Relaxed structures: Na2BiNbO6

One point defect at a time was put into Na2BiNbO6: Na vacancy (site 1 of 2); O vacancy (site 1 of 2). The perfect cell has 30 atoms. Its lattice was held, and the atoms relaxed.

Na2BiNbO6 (R3), relaxed in PBEsol (VASP):
{"group": "R3", "cell": {"a": 5.588, "c": 13.85}, "sites": [["Bi", "3a", 0, 0, 0.9982], ["Na", "3a", 0, 0, 0.2584], ["Na", "3a", 0, 0, 0.7556], ["Nb", "3a", 0, 0, 0.4981], ["O", "9b", 0.0078, 0.5864, 0.242], ["O", "9b", 0.0895, 0.3485, 0.0801]]}

A neutral Na vacancy (site 1 of 2) in Na2BiNbO6 (R3), 30-atom cell, spin-polarized, relaxed in PBEsol (VASP):
29
Lattice="-5.5881 0 0 2.7941 -4.8395 0 0 0 13.8504" pbc="T T T"
Bi 0 0 0.01
O -3.267 -3.109 1.05
O -1.262 -1.275 1.05
O -3.853 -0.455 1.05
Na 0 -3.226 1.263
Nb -2.794 -1.613 2.327
O -1.615 -2.722 3.351
O -4.344 -2.08 3.351
O -2.423 -0.037 3.351
Bi 0 -3.226 4.574
O -1.186 -4.439 5.807
O 1.643 -3.647 5.807
Na -2.794 -1.613 5.771
O -0.457 -1.593 5.807
Nb 0 0 6.856
O -2.349 -3.276 7.996
O -4.456 -1.167 7.996
O -1.577 -0.397 7.996
Na 0 -3.226 8.055
Bi -2.794 -1.613 9.198
O -0.454 -4.776 10.361
O 1.569 -2.844 10.361
O -1.115 -2.058 10.361
Na 0 0 10.413
Nb 0 -3.226 11.522
O 1.156 -4.391 12.586
O -1.587 -3.645 12.586
O 0.431 -1.642 12.586
Na -2.794 -1.613 12.824

A neutral O vacancy (site 1 of 2) in Na2BiNbO6 (R3), 30-atom cell, relaxed in PBEsol (VASP):
29
Lattice="-5.5881 0 0 2.7941 -4.8395 0 0 0 13.8504" pbc="T T T"
Na -0.003 -3.248 0.842
O -1.177 -1.245 1.236
O -3.948 -0.456 1.221
O -3.231 -3.217 1.26
Nb -2.768 -1.634 2.231
Na -2.749 -4.825 3.147
O -1.698 -2.772 3.483
O -4.368 -1.932 3.515
O -2.248 -0.109 3.503
Bi 0.018 -3.254 4.566
Na -2.81 -1.576 5.337
O -1.247 -4.426 5.771
O 1.691 -3.459 5.945
O -0.536 -1.712 6.02
Nb -0.12 -0.072 6.815
Na -0.168 -3.322 7.938
O -1.519 -0.159 8.085
O -4.517 -0.245 8.251
Bi -2.829 -1.64 9.104
O -0.964 -2.317 10.123
Na 0.043 -0.141 10.386
O 1.682 -3 10.57
O -3.09 -0.214 10.604
Nb 0.041 -3.312 11.422
Na -2.84 -1.648 12.5
O -1.605 -3.603 12.64
O 0.381 -1.682 12.589
O 1.005 -4.414 12.869
Bi -0.006 -0.016 13.764
